Relaxed structures: In2AlP3

In In2AlP3, every P atom was replaced by As or Sb. Each began in the structure of In2AlP3, and the atoms and the lattice relaxed within its symmetry.

In2AlAs3 (P3m1), held on the lattice of In2AlP3, relaxed in r2SCAN (VASP):
{"group": "P3m1", "cell": {"a": 4.07, "c": 9.99}, "sites": [["Al", "1a", 0, 0, 0.3312], ["As", "1a", 0, 0, 0.5685], ["As", "1b", "1/3", "2/3", 0.2648], ["As", "1c", "2/3", "1/3", 0.9154], ["In", "1b", "1/3", "2/3", 0.0085], ["In", "1c", "2/3", "1/3", 0.6615]]}

In2AlAs3 (P3m1), held on the lattice of In2AlP3, relaxed in LDA (GPAW):
{"group": "P3m1", "cell": {"a": 4.024, "c": 9.858}, "sites": [["Al", "1a", 0, 0, 0.3305], ["As", "1a", 0, 0, 0.5694], ["As", "1b", "1/3", "2/3", 0.2645], ["As", "1c", "2/3", "1/3", 0.9156], ["In", "1b", "1/3", "2/3", 0.0082], ["In", "1c", "2/3", "1/3", 0.6618]]}
